Relaxed structures: Y2Sc3InN6

One point defect at a time was put into Y2Sc3InN6: Y vacancy (site 1 of 2); N interstitial. The perfect cell has 24 atoms. Its lattice was held, and the atoms relaxed.

Y2Sc3InN6 (Cm), relaxed in PBE (VASP):
{"group": "Cm", "cell": {"a": 17.182, "b": 3.321, "c": 5.716, "beta": 108.85}, "sites": [["In", "2a", 0.4998, 0.5, 0.0007], ["N", "2a", 0.0842, 0.5, 0.9272], ["N", "2a", 0.0882, 0, 0.4191], ["N", "2a", 0.2511, 0, 0.2597], ["N", "2a", 0.2538, 0.5, 0.7452], ["N", "2a", 0.4089, 0, 0.0748], ["N", "2a", 0.4096, 0.5, 0.5659], ["Sc", "2a", 0.1706, 0.5, 0.3411], ["Sc", "2a", 0.3328, 0, 0.6646], ["Sc", "2a", 0.3335, 0.5, 0.1672], ["Y", "2a", 0.1688, 0, 0.8402], ["Y", "2a", 0.4984, 0, 0.4942]]}

A neutral Y vacancy (site 1 of 2) in Y2Sc3InN6 (Cm), 24-atom cell, spin-polarized, relaxed in PBE (VASP):
23
Lattice="-1.9327 -3.3211 5.3793 -1.9327 3.3211 5.3793 -6.713 1.6605 -5.361" pbc="T T T"
N -3.785 0.003 -1.301
N -6.564 1.579 -1.186
Sc -5.662 0.005 0.022
N -7.531 -0.006 1.199
N -2.128 -0.082 1.291
N -7.675 3.319 1.299
N -4.723 1.663 1.373
Y -1.008 -1.66 2.698
Y -6.736 -1.634 2.686
Sc -3.784 0.058 2.706
Y -6.767 1.625 2.666
Sc -3.819 3.274 2.692
N -2.981 -1.65 4.029
N -5.777 -0.003 4.099
N -3.096 1.661 4.06
N -8.512 1.741 4.186
Sc -7.725 0.001 5.322
In -1.941 0.011 5.343
Sc -4.86 1.65 5.386
Sc -4.745 -1.652 5.484
N -4.062 0.085 6.669
N -6.701 1.647 6.727
In -3.87 -0.011 10.718

A neutral N interstitial in Y2Sc3InN6 (Cm), 24-atom cell, relaxed in PBE (VASP):
25
Lattice="-1.9327 -3.3211 5.3793 -1.9327 3.3211 5.3793 -6.713 1.6605 -5.361" pbc="T T T"
N -6.743 1.744 -1.308
N -4.346 0.054 -0.964
Sc -5.983 0.058 0.084
N -2.087 0.065 1.239
N -4.811 1.758 1.274
N -7.672 3.393 1.307
N -7.728 0.06 1.365
Y -1.02 -1.584 2.645
Sc -3.871 0.069 2.624
Y -6.73 -1.606 2.671
Y -6.736 1.735 2.669
N -5.209 3.399 3.717
N -2.973 -1.545 3.926
N -2.998 1.676 3.922
N -5.76 0.067 4.05
N -8.709 1.715 4.069
In -2.031 -3.27 5.288
Sc -4.836 -1.585 5.307
In -1.983 0.083 5.303
Sc -4.847 1.721 5.301
Sc -7.699 0.062 5.373
N -3.92 0.071 6.573
N -6.743 1.695 6.652
Sc -5.679 0.07 7.81
Y -2.954 -1.602 8.047
